IrAg2Cu2Al5 (Cm)

IrAg2Cu2Al5 was derived from CoAg2Cu2Al5 (Cm; itself made from AlCu by substitution) by replacing Co by Ir.

How was it computed?
Our DFT code relaxed the cell in r2SCAN, with our DFT code's soft PAW datasets, plane waves to 500 eV, Gaussian smearing of 0.1 eV. A copy was also relaxed with the machine-learned potential PET-OMat-S.

Computing times, on virtual CPUs of a shared AMD EPYC server
Method | k-points | One run
r2SCAN (our DFT code) | 8×8×8 | 3.9 min on 1 CPU
r2SCAN (VASP) | 8×8×8 | not given
MGGAC (VASP) | 8×8×8 | not given
r2SCAN+rVV10 (our DFT code) | 8×8×8 | 2.2 min on 1 CPU
HSE06 (our DFT code) | 8×8×8 | 89 s on 12 CPUs
HSE03 (our DFT code) | 8×8×8 | 1.8 min on 12 CPUs
PET-OMat-S | n/a | under 1 s on 1 CPU
One run is the wall time to compute the 10-atom cell from scratch, at fixed geometry with those k-points, plus any analysis of its bands, orbitals and charges, which differs between methods.

The density of states is a broadened average over interpolated bands, and can be 20% or more from the value at the Fermi level itself.

Where are the atoms?
data_IrAg2Cu2Al5
_symmetry_space_group_name_H-M 'Cm'
_symmetry_Int_Tables_number 8
_cell_length_a 12.574
_cell_length_b 4.169
_cell_length_c 7.047
_cell_angle_alpha 90
_cell_angle_beta 123.05
_cell_angle_gamma 90
loop_
_atom_site_label
_atom_site_fract_x
_atom_site_fract_y
_atom_site_fract_z
Al1 0.5058 0 0.5572
Al2 0.1814 0 0.8648
Al3 0.8334 0 0.137
Al4 0.3554 0 0.7314
Al5 0.6433 0 0.272
Ir1 0.7374 0 0.7223
Cu1 0.2673 0 0.2788
Cu2 0.884 0 0.5342
Ag1 0.011 0 0.9809
Ag2 0.0811 0 0.4215

What does the calculation predict?
Property | Method and value
Formation energy (eV/atom) | r2SCAN gives −0.287, PET-OMat-S gives −0.273
Volume per atom (Å³) | r2SCAN gives 15.48, PET-OMat-S gives 15.84
Bulk modulus (GPa) | PET-OMat-S gives 103
Density of states at E_F (states/eV per atom) | r2SCAN gives 0.26

It has no band gap in r2SCAN. It has none in HSE06 or HSE03 either.

What is known of its stability?
At 0 K, PET-OMat-S finds no imaginary vibration in a supercell of 80 atoms.